MgNi3Ir4O12 (Im-3)

The starting structure is that of CaCu3Ru4O12 (Im-3), with Cu replaced by Ni, Ru replaced by Ir, and Ca replaced by Mg.

VASP relaxed the atoms and the lattice in PBE+U, with PBE PAW potentials (O, Mg, Ni_pv, Ir), a 520 eV cutoff, Gaussian smearing of 0.05 eV, U = 6.2 eV on Ni d and 4×4×4 k-points along the computed cell's own vectors. r2SCAN was run once at that geometry, with no U, from the same starting spins. The spins are collinear and spin–orbit coupling is left out, so no moment has an orbital part. An atom's moment is the part within a sphere round it, so the atoms' moments needn't add up to the cell's. In a test, such moments on V to Ni lay typically 0.2 to 0.4 μB from measured ordered moments. In a test, a search of spin orders like the one below ended with antiparallel spins for three in four known antiferromagnets, and with parallel ones for seven in eight ferromagnets.

Computing times, on virtual CPUs of a shared server
Method | k-points | Work | Runs | Total CPU time
PBE+U (VASP) | 4×4×4 | 1 cell of 20 atoms, relaxed | 5 | 2.3 h
r2SCAN (VASP) | 4×4×4 | 1 cell of 20 atoms, fixed geometry | 1 | 65 min
A total includes any relaxation, mostly from another method's geometry, and further runs for band edges, spin states, other properties or references, whose cells and meshes can differ.

A machine-learned potential finds that the relaxed structure, once disturbed, distorts and gains about 44 meV per atom or more. In a metal, r2SCAN tends to overstate moments. The PBE+U formation energy is against the pure elements, each relaxed by the same method but with no U on Ni. It includes the fitted corrections of Wang et al. (2021) that the Materials Project uses: −0.687 eV for each O and −2.541 eV for each Ni. In a test on known compounds, such values lay typically 0.05 eV per atom from measured enthalpies, and over 0.18 in one case of ten. It doesn't show whether the crystal is stable against other compounds.

The crystal is cubic (Im-3). Its 20-atom cell in JSON:
{"lattice_angstrom": [[-3.7772, 3.7772, 3.7772], [3.7772, -3.7772, 3.7772], [3.7772, 3.7772, -3.7772]], "species": ["O", "O", "O", "O", "O", "O", "O", "O", "O", "O", "O", "O", "Mg", "Ni", "Ni", "Ni", "Ir", "Ir", "Ir", "Ir"], "fractional": [[0.6956, 0.8254, 0.521], [0.6956, 0.1746, 0.8703], [0.3044, 0.8254, 0.1297], [0.3044, 0.1746, 0.479], [0.8254, 0.521, 0.6956], [0.1746, 0.8703, 0.6956], [0.8254, 0.1297, 0.3044], [0.1746, 0.479, 0.3044], [0.521, 0.6956, 0.8254], [0.8703, 0.6956, 0.1746], [0.1297, 0.3044, 0.8254], [0.479, 0.3044, 0.1746], [0.0, 0.0, 0.0], [0.5, 0.0, 0.5], [0.0, 0.5, 0.5], [0.5, 0.5, 0.0], [0.0, 0.0, 0.5], [0.5, 0.0, 0.0], [0.0, 0.5, 0.0], [0.5, 0.5, 0.5]]}

Spin moments in μB, in the same order of atoms:
PBE+U: 0.09 0.09 0.09 0.09 0.09 0.09 0.09 0.09 0.09 0.09 0.09 0.09 0.00 1.75 1.75 1.75 0.34 0.34 0.34 0.34
r2SCAN: 0.17 0.17 0.17 0.17 0.17 0.17 0.17 0.17 0.17 0.17 0.17 0.17 0.00 1.64 1.64 1.64 0.65 0.65 0.65 0.65

Net spin moment of the 20-atom cell: PBE+U gives 8.04 μB, r2SCAN gives 9.98 μB
Formation energy: PBE+U gives −1.191 eV/atom
Volume: PBE+U gives 10.78 Å³ per atom

In PBE+U the state given has parallel spins, and no gap or one of under 0.1 eV. Its spins started with sizes of 3 μB on Ni and 1 μB on Ir. The crystal was first relaxed from a start with parallel spins, and one other pattern of signs was then tried at that geometry. The first state is the one given. The other had parallel spins, with a net moment of 5.99 μB for this cell, and lay 210 meV per atom of Ni above it. An order that wasn't tried may lie lower. The relaxation kept the symmetry of the atoms and their starting spins. Any distortions of under 0.02 Å were then averaged out. r2SCAN reached another spin state than PBE+U did.